Relaxed structures: Pt3S2Se4

Biaxial strain was applied to Pt3S2Se4 in the (001) plane. Positive strain is tensile. Indices refer to the conventional cell of the ordered crystal (C2/m). On the hexagonal axes of the simpler crystal in which S and Se aren't told apart, (001) is of the type {0001}. The atoms and the rest of the lattice relaxed, so that the only stress is the imposed one.

Pt3S2Se4 (C2/m), -0.8% biaxial strain in the (001) plane, relaxed in PBE+D3(BJ):
{"group": "C2/m", "cell": {"a": 6.366, "b": 11.026, "c": 4.883, "beta": 90.33}, "sites": [["Pt", "2a", 0, 0, 0], ["Pt", "4g", 0, 0.3377, 0], ["S", "4i", 0.1719, 0.5, 0.2421], ["Se", "8j", 0.1656, 0.1686, 0.2709]]}

Pt3S2Se4 (C2/m), -1.6% biaxial strain in the (001) plane, relaxed in PBE+D3(BJ):
{"group": "C2/m", "cell": {"a": 6.314, "b": 10.937, "c": 4.956, "beta": 90.31}, "sites": [["Pt", "2a", 0, 0, 0], ["Pt", "4g", 0, 0.3376, 0], ["S", "4i", 0.1717, 0.5, 0.2415], ["Se", "8j", 0.1658, 0.1684, 0.2705]]}

Pt3S2Se4 (C2/m), -2.4% biaxial strain in the (001) plane, relaxed in PBE+D3(BJ):
{"group": "C2/m", "cell": {"a": 6.263, "b": 10.848, "c": 5.03, "beta": 90.35}, "sites": [["Pt", "2a", 0, 0, 0], ["Pt", "4g", 0, 0.3375, 0], ["S", "4i", 0.1716, 0.5, 0.2408], ["Se", "8j", 0.166, 0.1684, 0.2702]]}

Pt3S2Se4 (C2/m), -2.4% biaxial strain in the (001) plane, other dimensions held, relaxed in PBE+D3(BJ):
{"group": "C2/m", "cell": {"a": 6.263, "b": 10.848, "c": 4.812, "beta": 90.35}, "sites": [["Pt", "2a", 0, 0, 0], ["Pt", "4g", 0, 0.3378, 0], ["S", "4i", 0.1719, 0.5, 0.2508], ["Se", "8j", 0.1657, 0.1685, 0.2793]]}
